Li3TaSe2Te2 (Cmm2)

This crystal was derived from Cu3TaSe2Te2 (Cmm2) by replacing Cu by Li.

PBEsol: plane-wave DFT (VASP), gave the structure
HSE03: hybrid DFT (VASP), at the PBEsol geometry
PBE+SOC: plane-wave DFT (GPAW), at the PBEsol geometry
PET-OMat-S: machine-learned potential, relaxed for itself

Computing times, on virtual CPUs of a shared server
Method | k-points | One run
PBEsol (VASP) | 5×5×5 | not given
PBE+SOC (GPAW) | 5×5×5 | 5.6 min on 2 CPUs
MS2 (GPAW) | 5×5×5 | 8.5 min on 8 CPUs
HSE03 (VASP) | 3×3×3 | not given
PET-OMat-S | n/a | under 1 s on 1 CPU
One run is the wall time to compute the 8-atom cell from scratch, at fixed geometry with those k-points, plus any analysis of its bands, orbitals and charges, which differs between methods.

The HSE03 k-mesh misses a band edge, which was reached by a step of 0.16 eV along the PBEsol bands. In PBE+SOC, the valence edge lies off the points of symmetry and was only roughly located, which at times puts the hole mass 10% or more off.

Property | Method and value
Band gap (eV) | PBEsol gives 1.97, HSE03 gives 2.55, PBE+SOC gives 1.85
Formation energy (eV/atom) | PBEsol gives −0.784, PET-OMat-S gives −0.872
Volume per atom (Å³) | PBEsol gives 32.08, PET-OMat-S gives 33.87
Bulk modulus (GPa) | PBEsol gives 9, PET-OMat-S gives 9
Harmonic-mean hole mass (m_e) | PBEsol gives 1.10, PBE+SOC gives 1.35
Shear modulus (GPa) | PBEsol gives 5, PET-OMat-S gives 4
Debye temperature from elasticity (K) | PBEsol gives 112, PET-OMat-S gives 112
Highest TO phonon at Γ (cm⁻¹) | PBEsol gives 395, PET-OMat-S gives 364

In PBEsol the gap is indirect; the valence edge is mainly Te p; the conduction edge is mainly Ta d.

At 0 K, PBEsol finds no imaginary vibration at the zone centre.

The crystal is orthorhombic (Cmm2). Its primitive cell in POSCAR format:
Li3TaSe2Te2
1.0
4.3165 -4.6723 0
4.3165 4.6723 0
0 0 6.3623
Li Se Te Ta
3 2 2 1
Direct
0 0.5 0.9866
0.5 0 0.9866
0 0 0.5092
0.7924 0.2076 0.7776
0.2076 0.7924 0.7776
0.7502 0.7502 0.2316
0.2498 0.2498 0.2316
0 0 0.9991